Relaxed structures: Mg2InGa

In Mg2InGa, every Mg atom was replaced by Al, Zn or Ag. Each began in the structure of Mg2InGa, and the atoms and the lattice relaxed within its symmetry.

Mg2InGa (P4/mmm), relaxed in PBEsol (our DFT code):
{"group": "P4/mmm", "cell": {"a": 3.153, "c": 8.256}, "sites": [["Ga", "1d", 0.5, 0.5, 0.5], ["In", "1c", 0.5, 0.5, 0], ["Mg", "2g", 0, 0, 0.2725]]}

Mg2InGa (P4/mmm), relaxed in SG4 (VASP):
{"group": "P4/mmm", "cell": {"a": 3.145, "c": 8.262}, "sites": [["Ga", "1d", 0.5, 0.5, 0.5], ["In", "1c", 0.5, 0.5, 0], ["Mg", "2g", 0, 0, 0.2723]]}

Mg2InGa (P4/mmm), relaxed in rVV10 (VASP):
{"group": "P4/mmm", "cell": {"a": 3.295, "c": 8.045}, "sites": [["Ga", "1d", 0.5, 0.5, 0.5], ["In", "1c", 0.5, 0.5, 0], ["Mg", "2g", 0, 0, 0.2767]]}

Mg2InGa (P4/mmm), relaxed in r2SCAN+rVV10 (our DFT code):
{"group": "P4/mmm", "cell": {"a": 3.15, "c": 8.22}, "sites": [["Ga", "1d", 0.5, 0.5, 0.5], ["In", "1c", 0.5, 0.5, 0], ["Mg", "2g", 0, 0, 0.2741]]}

Mg2InGa (P4/mmm), relaxed in HSE06 (our DFT code):
{"group": "P4/mmm", "cell": {"a": 3.137, "c": 8.51}, "sites": [["Ga", "1d", 0.5, 0.5, 0.5], ["In", "1c", 0.5, 0.5, 0], ["Mg", "2g", 0, 0, 0.2718]]}

Al2InGa (P4/mmm), unstable to distortion according to a learned potential, relaxed in PBEsol (our DFT code) (doubtful: the k-mesh, or the interpolation on it, may be too coarse):
{"group": "P4/mmm", "cell": {"a": 3.012, "c": 8.337}, "sites": [["Al", "2g", 0, 0, 0.2742], ["Ga", "1d", 0.5, 0.5, 0.5], ["In", "1c", 0.5, 0.5, 0]]}

Al2InGa (P4/mmm), unstable to distortion according to a learned potential, relaxed in SG4 (VASP) (doubtful: the k-mesh, or the interpolation on it, may be too coarse):
{"group": "P4/mmm", "cell": {"a": 3.005, "c": 8.319}, "sites": [["Al", "2g", 0, 0, 0.2739], ["Ga", "1d", 0.5, 0.5, 0.5], ["In", "1c", 0.5, 0.5, 0]]}

Al2InGa (P4/mmm), unstable to distortion according to a learned potential, relaxed in rVV10 (VASP) (doubtful: the k-mesh, or the interpolation on it, may be too coarse):
{"group": "P4/mmm", "cell": {"a": 3.16, "c": 8.155}, "sites": [["Al", "2g", 0, 0, 0.2758], ["Ga", "1d", 0.5, 0.5, 0.5], ["In", "1c", 0.5, 0.5, 0]]}

Al2InGa (P4/mmm), unstable to distortion according to a learned potential, relaxed in r2SCAN+rVV10 (our DFT code) (doubtful: the k-mesh, or the interpolation on it, may be too coarse):
{"group": "P4/mmm", "cell": {"a": 2.998, "c": 8.316}, "sites": [["Al", "2g", 0, 0, 0.2749], ["Ga", "1d", 0.5, 0.5, 0.5], ["In", "1c", 0.5, 0.5, 0]]}

Al2InGa (P4/mmm), unstable to distortion according to a learned potential, relaxed in HSE06 (our DFT code) (doubtful: the k-mesh, or the interpolation on it, may be too coarse):
{"group": "P4/mmm", "cell": {"a": 3.0, "c": 8.622}, "sites": [["Al", "2g", 0, 0, 0.2665], ["Ga", "1d", 0.5, 0.5, 0.5], ["In", "1c", 0.5, 0.5, 0]]}

Al2InGa (P4/mmm), unstable to distortion according to a learned potential, relaxed in LDA (CP2K) (doubtful: the k-mesh, or the interpolation on it, may be too coarse):
{"group": "P4/mmm", "cell": {"a": 2.991, "c": 8.252}, "sites": [["Al", "2g", 0, 0, 0.2742], ["Ga", "1d", 0.5, 0.5, 0.5], ["In", "1c", 0.5, 0.5, 0]]}

Zn2InGa (P4/mmm), unstable to distortion according to a learned potential, relaxed in PBEsol (our DFT code) (doubtful: the k-mesh, or the interpolation on it, may be too coarse):
{"group": "P4/mmm", "cell": {"a": 3.007, "c": 7.923}, "sites": [["Ga", "1d", 0.5, 0.5, 0.5], ["In", "1c", 0.5, 0.5, 0], ["Zn", "2g", 0, 0, 0.2745]]}

Zn2InGa (P4/mmm), unstable to distortion according to a learned potential, relaxed in SG4 (VASP) (doubtful: the k-mesh, or the interpolation on it, may be too coarse):
{"group": "P4/mmm", "cell": {"a": 2.999, "c": 7.916}, "sites": [["Ga", "1d", 0.5, 0.5, 0.5], ["In", "1c", 0.5, 0.5, 0], ["Zn", "2g", 0, 0, 0.2738]]}

Zn2InGa (P4/mmm), unstable to distortion according to a learned potential, relaxed in rVV10 (VASP) (doubtful: it relaxed to a cell whose proportions differ from the given one's by over 8%):
{"group": "P4/mmm", "cell": {"a": 3.235, "c": 7.73}, "sites": [["Ga", "1d", 0.5, 0.5, 0.5], ["In", "1c", 0.5, 0.5, 0], ["Zn", "2g", 0, 0, 0.2792]]}

Zn2InGa (P4/mmm), unstable to distortion according to a learned potential, relaxed in r2SCAN+rVV10 (our DFT code) (doubtful: the k-mesh, or the interpolation on it, may be too coarse):
{"group": "P4/mmm", "cell": {"a": 2.999, "c": 7.926}, "sites": [["Ga", "1d", 0.5, 0.5, 0.5], ["In", "1c", 0.5, 0.5, 0], ["Zn", "2g", 0, 0, 0.2751]]}

Zn2InGa (P4/mmm), unstable to distortion according to a learned potential, relaxed in HSE06 (our DFT code) (doubtful: the k-mesh, or the interpolation on it, may be too coarse):
{"group": "P4/mmm", "cell": {"a": 3.041, "c": 8.119}, "sites": [["Ga", "1d", 0.5, 0.5, 0.5], ["In", "1c", 0.5, 0.5, 0], ["Zn", "2g", 0, 0, 0.2717]]}

Zn2InGa (P4/mmm), unstable to distortion according to a learned potential, relaxed in LDA (CP2K) (doubtful: the k-mesh, or the interpolation on it, may be too coarse):
{"group": "P4/mmm", "cell": {"a": 2.978, "c": 7.821}, "sites": [["Ga", "1d", 0.5, 0.5, 0.5], ["In", "1c", 0.5, 0.5, 0], ["Zn", "2g", 0, 0, 0.2747]]}

Ag2InGa (P4/mmm), unstable to distortion according to a learned potential, relaxed in r2SCAN (our DFT code):
{"group": "P4/mmm", "cell": {"a": 2.997, "c": 8.371}, "sites": [["Ag", "2g", 0, 0, 0.2712], ["Ga", "1d", 0.5, 0.5, 0.5], ["In", "1c", 0.5, 0.5, 0]]}

Ag2InGa (P4/mmm), unstable to distortion according to a learned potential, relaxed in PBEsol (our DFT code):
{"group": "P4/mmm", "cell": {"a": 2.984, "c": 8.191}, "sites": [["Ag", "2g", 0, 0, 0.2702], ["Ga", "1d", 0.5, 0.5, 0.5], ["In", "1c", 0.5, 0.5, 0]]}

Ag2InGa (P4/mmm), unstable to distortion according to a learned potential, relaxed in SG4 (VASP):
{"group": "P4/mmm", "cell": {"a": 2.981, "c": 8.184}, "sites": [["Ag", "2g", 0, 0, 0.2695], ["Ga", "1d", 0.5, 0.5, 0.5], ["In", "1c", 0.5, 0.5, 0]]}

Ag2InGa (P4/mmm), unstable to distortion according to a learned potential, relaxed in rVV10 (VASP) (doubtful: it relaxed to a cell whose proportions differ from the given one's by over 8%):
{"group": "P4/mmm", "cell": {"a": 3.157, "c": 8.079}, "sites": [["Ag", "2g", 0, 0, 0.2695], ["Ga", "1d", 0.5, 0.5, 0.5], ["In", "1c", 0.5, 0.5, 0]]}

Ag2InGa (P4/mmm), unstable to distortion according to a learned potential, relaxed in r2SCAN+rVV10 (our DFT code):
{"group": "P4/mmm", "cell": {"a": 2.979, "c": 8.298}, "sites": [["Ag", "2g", 0, 0, 0.2697], ["Ga", "1d", 0.5, 0.5, 0.5], ["In", "1c", 0.5, 0.5, 0]]}

Ag2InGa (P4/mmm), unstable to distortion according to a learned potential, relaxed in HSE06 (our DFT code):
{"group": "P4/mmm", "cell": {"a": 2.985, "c": 8.629}, "sites": [["Ag", "2g", 0, 0, 0.2687], ["Ga", "1d", 0.5, 0.5, 0.5], ["In", "1c", 0.5, 0.5, 0]]}

Ag2InGa (P4/mmm), unstable to distortion according to a learned potential, relaxed in LDA (CP2K):
{"group": "P4/mmm", "cell": {"a": 2.966, "c": 8.087}, "sites": [["Ag", "2g", 0, 0, 0.2699], ["Ga", "1d", 0.5, 0.5, 0.5], ["In", "1c", 0.5, 0.5, 0]]}

Ag2InGa (P4/mmm), held on the lattice of Mg2InGa, relaxed in r2SCAN (our DFT code):
{"group": "P4/mmm", "cell": {"a": 3.16, "c": 8.267}, "sites": [["Ag", "2g", 0, 0, 0.2747], ["Ga", "1d", 0.5, 0.5, 0.5], ["In", "1c", 0.5, 0.5, 0]]}

Ag2InGa (P4/mmm), held on the lattice of Mg2InGa, relaxed in PBEsol (our DFT code):
{"group": "P4/mmm", "cell": {"a": 3.152, "c": 8.256}, "sites": [["Ag", "2g", 0, 0, 0.2759], ["Ga", "1d", 0.5, 0.5, 0.5], ["In", "1c", 0.5, 0.5, 0]]}

Ag2InGa (P4/mmm), held on the lattice of Mg2InGa, relaxed in SG4 (VASP):
{"group": "P4/mmm", "cell": {"a": 3.145, "c": 8.263}, "sites": [["Ag", "2g", 0, 0, 0.2747], ["Ga", "1d", 0.5, 0.5, 0.5], ["In", "1c", 0.5, 0.5, 0]]}

Ag2InGa (P4/mmm), held on the lattice of Mg2InGa, relaxed in rVV10 (VASP):
{"group": "P4/mmm", "cell": {"a": 3.295, "c": 8.045}, "sites": [["Ag", "2g", 0, 0, 0.2727], ["Ga", "1d", 0.5, 0.5, 0.5], ["In", "1c", 0.5, 0.5, 0]]}

Ag2InGa (P4/mmm), held on the lattice of Mg2InGa, relaxed in r2SCAN+rVV10 (our DFT code):
{"group": "P4/mmm", "cell": {"a": 3.15, "c": 8.223}, "sites": [["Ag", "2g", 0, 0, 0.2733], ["Ga", "1d", 0.5, 0.5, 0.5], ["In", "1c", 0.5, 0.5, 0]]}

Ag2InGa (P4/mmm), held on the lattice of Mg2InGa, relaxed in HSE06 (our DFT code):
{"group": "P4/mmm", "cell": {"a": 3.137, "c": 8.509}, "sites": [["Ag", "2g", 0, 0, 0.2706], ["Ga", "1d", 0.5, 0.5, 0.5], ["In", "1c", 0.5, 0.5, 0]]}

Ag2InGa (P4/mmm), held on the lattice of Mg2InGa, relaxed in LDA (CP2K):
{"group": "P4/mmm", "cell": {"a": 3.15, "c": 8.238}, "sites": [["Ag", "2g", 0, 0, 0.2779], ["Ga", "1d", 0.5, 0.5, 0.5], ["In", "1c", 0.5, 0.5, 0]]}
